Relaxed structures: RuNi7Si4

Films of RuNi7Si4 with (100) faces were cut to different thicknesses. Each has the bulk's composition, and bare surfaces. Indices refer to the conventional cell of the ordered crystal (C2/m). The in-plane lattice was held at the bulk's, and all atoms relaxed.

The (100) surface of RuNi7Si4 (C2/m), 5.1 Å film, relaxed in PBEsol (VASP):
12
Lattice="3.7554 0 0 0 6.92 0 0 0 17.8948" pbc="T T F"
Ni 0 0.556 6.688
Si 1.878 6.234 7.371
Si 0 2.762 7.721
Ni 0 5.136 7.781
Ni 1.878 1.502 8.031
Ni 0 0.356 8.947
Ru 1.878 3.816 8.947
Ni 1.878 6.131 9.864
Ni 0 2.496 10.114
Si 0 4.871 10.173
Si 1.878 1.399 10.524
Ni 0 0.156 11.207

The (100) surface of RuNi7Si4 (C2/m), 10.1 Å film, relaxed in PBEsol (VASP):
24
Lattice="3.7554 0 0 0 6.92 0 0 0 22.9523" pbc="T T F"
Ni 0 0.374 6.614
Si 1.878 6.216 7.383
Ni 1.878 1.584 7.602
Si 0 2.843 7.786
Ni 0 5.216 8.064
Ni 0 0.68 8.935
Ru 1.878 3.706 9.022
Ni 1.878 6.182 9.814
Si 1.878 1.51 10.044
Si 0 4.979 10.354
Ni 0 2.696 10.667
Ni 0 0.224 11.355
Ni 1.878 4.305 11.597
Ni 1.878 1.833 12.285
Si 1.878 6.47 12.599
Si 0 3.019 12.909
Ni 0 5.267 13.138
Ru 0 0.823 13.931
Ni 1.878 3.849 14.017
Ni 1.878 6.233 14.888
Si 1.878 1.685 15.166
Ni 0 2.944 15.35
Si 0 5.233 15.57
Ni 1.878 4.155 16.339

The (100) surface of RuNi7Si4 (C2/m), 15.2 Å film, relaxed in PBEsol (VASP):
36
Lattice="3.7554 0 0 0 6.92 0 0 0 28.0098" pbc="T T F"
Ni 0 0.38 6.594
Si 1.878 6.214 7.34
Ni 1.878 1.578 7.59
Si 0 2.842 7.749
Ni 0 5.22 8.045
Ni 0 0.706 8.922
Ru 1.878 3.698 8.987
Ni 1.878 6.183 9.749
Si 1.878 1.506 10.072
Si 0 4.999 10.331
Ni 0 2.699 10.65
Ni 0 0.258 11.329
Ni 1.878 4.223 11.526
Ni 1.878 1.802 12.343
Si 1.878 6.467 12.737
Ni 0 5.237 12.805
Si 0 2.978 12.907
Ru 0 0.713 14.005
Ni 1.878 4.173 14.005
Si 0 5.368 15.103
Ni 0 3.108 15.205
Si 1.878 1.878 15.273
Ni 1.878 6.543 15.667
Ni 1.878 4.122 16.483
Ni 0 1.167 16.681
Ni 0 5.646 17.36
Si 0 3.346 17.679
Si 1.878 6.839 17.938
Ni 1.878 2.162 18.261
Ru 1.878 4.647 19.022
Ni 0 0.72 19.088
Ni 0 3.125 19.965
Si 0 5.503 20.261
Ni 1.878 6.767 20.42
Si 1.878 2.131 20.67
Ni 0 1.045 21.416
